Relaxed structures: TiTaAl4

One point defect at a time was put into TiTaAl4: Al vacancy (site 2 of 4); Ti vacancy. The perfect cell has 36 atoms. Its lattice was held, and the atoms relaxed.

A neutral Al vacancy (site 2 of 4) in TiTaAl4 (Amm2), 36-atom cell, relaxed in PBEsol (VASP):
{"group": "Imm2", "cell": {"a": 7.94, "b": 11.703, "c": 12.142}, "sites": [["Al", "2a", 0, 0, 0.2509], ["Al", "2a", 0, 0, 0.5775], ["Al", "2a", 0, 0, 0.9203], ["Al", "2b", 0, 0.5, 0.0748], ["Al", "2b", 0, 0.5, 0.4219], ["Al", "4c", 0.2463, 0.5, 0.2513], ["Al", "4d", 0, 0.1649, 0.7522], ["Al", "4d", 0, 0.167, 0.4225], ["Al", "4d", 0, 0.1676, 0.0744], ["Al", "4d", 0, 0.3286, 0.2514], ["Al", "4d", 0, 0.3374, 0.5775], ["Al", "4d", 0, 0.3376, 0.9205], ["Al", "8e", 0.2392, 0.3392, 0.7509], ["Ta", "4c", 0.2488, 0, 0.0892], ["Ta", "8e", 0.2479, 0.1678, 0.5951], ["Ti", "4c", 0.2482, 0, 0.4107], ["Ti", "8e", 0.2491, 0.1682, 0.9049]]}

A neutral Ti vacancy in TiTaAl4 (Amm2), 36-atom cell, relaxed in PBEsol (VASP):
{"group": "Imm2", "cell": {"a": 7.94, "b": 11.703, "c": 12.142}, "sites": [["Al", "2a", 0, 0, 0.4986], ["Al", "2b", 0, 0.5, 0.9996], ["Al", "4c", 0.2442, 0, 0.3239], ["Al", "4c", 0.2456, 0, 0.0049], ["Al", "4c", 0.2493, 0, 0.671], ["Al", "4d", 0, 0.1641, 0.0046], ["Al", "4d", 0, 0.3354, 0.5027], ["Al", "8e", 0.2453, 0.1656, 0.1706], ["Al", "8e", 0.2487, 0.1655, 0.8251], ["Al", "8e", 0.2488, 0.3322, 0.0018], ["Ta", "2a", 0, 0, 0.8453], ["Ta", "2b", 0, 0.5, 0.3434], ["Ta", "4d", 0, 0.1714, 0.3457], ["Ta", "4d", 0, 0.3343, 0.8413], ["Ti", "2b", 0, 0.5, 0.656], ["Ti", "4d", 0, 0.1662, 0.6557], ["Ti", "4d", 0, 0.3342, 0.156]]}
